Relaxed structures: V2CP

Films of V2CP with (11-20) faces were cut to different thicknesses. Each has the bulk's composition, and bare surfaces. Indices refer to the conventional cell of the ordered crystal (P63/mmc). The in-plane lattice was held at the bulk's, and all atoms relaxed.

The (11-20) surface of V2CP (P63/mmc), 4.6 Å film, relaxed in PBEsol (Quantum ESPRESSO):
24
Lattice="10.8114 0 0 0 5.2545 0 0 0 16.0336" pbc="T T F"
P 2.703 0.648 6.278
P 8.109 4.606 6.278
C 0 2.627 6.579
C 5.406 2.627 6.579
V 6.45 0.977 6.683
V 9.767 0.977 6.683
V 1.044 4.277 6.683
V 4.361 4.277 6.683
C 0 0 8.017
C 5.406 0 8.017
V 1.177 1.712 8.017
V 4.229 1.712 8.017
P 8.109 1.765 8.017
P 2.703 3.49 8.017
V 6.583 3.543 8.017
V 9.634 3.543 8.017
V 6.45 0.977 9.351
V 9.767 0.977 9.351
V 1.044 4.277 9.351
V 4.361 4.277 9.351
C 0 2.627 9.455
C 5.406 2.627 9.455
P 2.703 0.648 9.755
P 8.109 4.606 9.755

The (11-20) surface of V2CP (P63/mmc), 6.1 Å film, relaxed in PBEsol (Quantum ESPRESSO):
32
Lattice="10.8114 0 0 0 5.2545 0 0 0 17.5504" pbc="T T F"
P 2.703 0.642 6.257
P 8.109 4.612 6.257
C 0 2.627 6.56
C 5.406 2.627 6.56
V 6.444 0.951 6.698
V 9.773 0.951 6.698
V 1.039 4.304 6.698
V 4.367 4.304 6.698
V 1.116 1.736 8.002
V 4.29 1.736 8.002
P 8.109 1.754 8.021
P 2.703 3.501 8.021
V 6.521 3.518 8.002
V 9.696 3.518 8.002
C 0 0 8.053
C 5.406 0 8.053
P 2.703 0.874 9.53
V 6.521 0.891 9.548
V 9.696 0.891 9.548
C 0 2.627 9.497
C 5.406 2.627 9.497
V 1.116 4.364 9.548
V 4.29 4.364 9.548
P 8.109 4.381 9.53
V 1.039 1.677 10.852
V 4.367 1.677 10.852
V 6.444 3.578 10.852
V 9.773 3.578 10.852
C 0 0 10.99
C 5.406 0 10.99
P 8.109 1.985 11.294
P 2.703 3.27 11.294

The (11-20) surface of V2CP (P63/mmc), 7.6 Å film, relaxed in PBEsol (Quantum ESPRESSO):
40
Lattice="10.8114 0 0 0 5.2545 0 0 0 19.0673" pbc="T T F"
P 2.703 0.655 6.266
P 8.109 4.6 6.266
C 0 2.627 6.579
C 5.406 2.627 6.579
V 6.46 0.962 6.698
V 9.757 0.962 6.698
V 1.055 4.293 6.698
V 4.351 4.293 6.698
C 0 0 8.028
C 5.406 0 8.028
V 1.106 1.742 8.04
V 4.3 1.742 8.04
P 8.109 1.766 8.015
P 2.703 3.489 8.015
V 6.511 3.513 8.04
V 9.706 3.513 8.04
P 2.703 0.859 9.534
V 6.47 0.879 9.534
V 9.747 0.879 9.534
C 0 2.627 9.534
C 5.406 2.627 9.534
V 1.064 4.375 9.534
V 4.342 4.375 9.534
P 8.109 4.395 9.534
C 0 0 11.039
C 5.406 0 11.039
V 1.106 1.742 11.028
V 4.3 1.742 11.028
V 6.511 3.513 11.028
V 9.706 3.513 11.028
P 8.109 1.766 11.052
P 2.703 3.489 11.052
V 6.46 0.962 12.369
V 9.757 0.962 12.369
V 1.055 4.293 12.369
V 4.351 4.293 12.369
C 0 2.627 12.489
C 5.406 2.627 12.489
P 2.703 0.655 12.802
P 8.109 4.6 12.802
